Trigonal GeBi2Ga2S7 from first principles

GeBi2Ga2S7 was derived from GeBi2Sb2Te7 (P-3m1; itself made from GeSb4Te7 by substitution) by replacing Sb by Ga, then replacing Te by S.

Method
rVV10: plane-wave DFT (our DFT code), gave the structure
HSE06: hybrid DFT (our DFT code), at the rVV10 geometry

Computing times, on virtual CPUs of a shared Intel Xeon (Granite Rapids) server
Method | k-points | One run
rVV10 (our DFT code) | 9×9×2 | 80 s on 1 CPU
SCAN (VASP) | 9×9×2 | not given
HSE06 (our DFT code) | 5×5×1 | 2.4 min on 2 CPUs
One run is the wall time to compute the 12-atom cell from scratch, at fixed geometry with those k-points, plus any analysis of its bands, orbitals and charges, which differs between methods.

A machine-learned potential finds that this structure, once disturbed, distorts and gains at least 41 meV per atom. The HSE06 k-mesh misses a band edge, which was reached by a step of 0.49 eV along the rVV10 bands. Spin-orbit coupling is left out of the properties listed below, though the crystal holds Bi. The formation energy's elemental references include the S8 molecule. The geometry comes from the rVV10 functional, which tends to make lattice constants too large, by up to about 3%.

Properties
Method | Band gap (eV) | Formation energy (eV/atom) | Volume per atom (Å³)
rVV10 | 0.00 | −0.481 | 22.74
HSE06 | 0.30 | n/a | n/a

It has no band gap in rVV10.

Structure
The crystal is trigonal (P-3m1). Its primitive cell in POSCAR format:
GeBi2Ga2S7
1.0
3.8439 0 0
-1.922 3.3289 0
0 0 21.3239
Ge Ga S Bi
1 2 7 2
Direct
0 0 0.5
0.3333 0.6667 0.3468
0.6667 0.3333 0.6532
0.3333 0.6667 0.8329
0.6667 0.3333 0.1671
0 0 0.7029
0.6667 0.3333 0.4275
0.3333 0.6667 0.5725
0 0 0
0 0 0.2971
0.6667 0.3333 0.907
0.3333 0.6667 0.093

Ga has 6 S at 2.46 to 2.81 Å; Ge has 6 S at 2.70 Å; Bi has 6 S at 2.72 to 2.98 Å.